Relaxed structures: TaV2

Biaxial strain was applied to TaV2 in the (001) plane. Positive strain is tensile. The atoms and the rest of the lattice relaxed, so that the only stress is the imposed one.

TaV2 (Fd-3m), +1% biaxial strain in the (001) plane, relaxed in PBEsol (our DFT code):
{"group": "I4_1/amd", "origin": 2, "cell": {"a": 5.036, "c": 6.96}, "sites": [["Ta", "4b", 0, 0.25, 0.375], ["V", "8c", 0, 0, 0]]}

TaV2 (Fd-3m), +1% biaxial strain in the (001) plane, relaxed in LDA (VASP):
{"group": "I4_1/amd", "origin": 2, "cell": {"a": 4.995, "c": 6.901}, "sites": [["Ta", "4b", 0, 0.25, 0.375], ["V", "8c", 0, 0, 0]]}

TaV2 (Fd-3m), +2% biaxial strain in the (001) plane, relaxed in PBEsol (our DFT code):
{"group": "I4_1/amd", "origin": 2, "cell": {"a": 5.085, "c": 6.877}, "sites": [["Ta", "4b", 0, 0.25, 0.375], ["V", "8c", 0, 0, 0]]}

TaV2 (Fd-3m), +2% biaxial strain in the (001) plane, relaxed in LDA (VASP):
{"group": "I4_1/amd", "origin": 2, "cell": {"a": 5.044, "c": 6.818}, "sites": [["Ta", "4b", 0, 0.25, 0.375], ["V", "8c", 0, 0, 0]]}

TaV2 (Fd-3m), +3% biaxial strain in the (001) plane, relaxed in PBEsol (our DFT code):
{"group": "I4_1/amd", "origin": 2, "cell": {"a": 5.135, "c": 6.802}, "sites": [["Ta", "4b", 0, 0.25, 0.375], ["V", "8c", 0, 0, 0]]}

TaV2 (Fd-3m), +3% biaxial strain in the (001) plane, relaxed in LDA (VASP):
{"group": "I4_1/amd", "origin": 2, "cell": {"a": 5.093, "c": 6.743}, "sites": [["Ta", "4b", 0, 0.25, 0.375], ["V", "8c", 0, 0, 0]]}

TaV2 (Fd-3m), +3% biaxial strain in the (001) plane, relaxed in r2SCAN (our DFT code):
{"group": "I4_1/amd", "origin": 2, "cell": {"a": 5.17, "c": 6.837}, "sites": [["Ta", "4b", 0, 0.25, 0.375], ["V", "8c", 0, 0, 0]]}

TaV2 (Fd-3m), +3% biaxial strain in the (001) plane, relaxed in PW91 (SIESTA):
{"group": "I4_1/amd", "origin": 2, "cell": {"a": 5.199, "c": 6.889}, "sites": [["Ta", "4b", 0, 0.25, 0.375], ["V", "8c", 0, 0, 0]]}

TaV2 (Fd-3m), +3% biaxial strain in the (001) plane, other dimensions held, relaxed in PBEsol (our DFT code):
{"group": "I4_1/amd", "origin": 2, "cell": {"a": 5.135, "c": 7.051}, "sites": [["Ta", "4b", 0, 0.25, 0.375], ["V", "8c", 0, 0, 0]]}

TaV2 (Fd-3m), +3% biaxial strain in the (001) plane, other dimensions held, relaxed in LDA (VASP):
{"group": "I4_1/amd", "origin": 2, "cell": {"a": 5.093, "c": 6.993}, "sites": [["Ta", "4b", 0, 0.25, 0.375], ["V", "8c", 0, 0, 0]]}
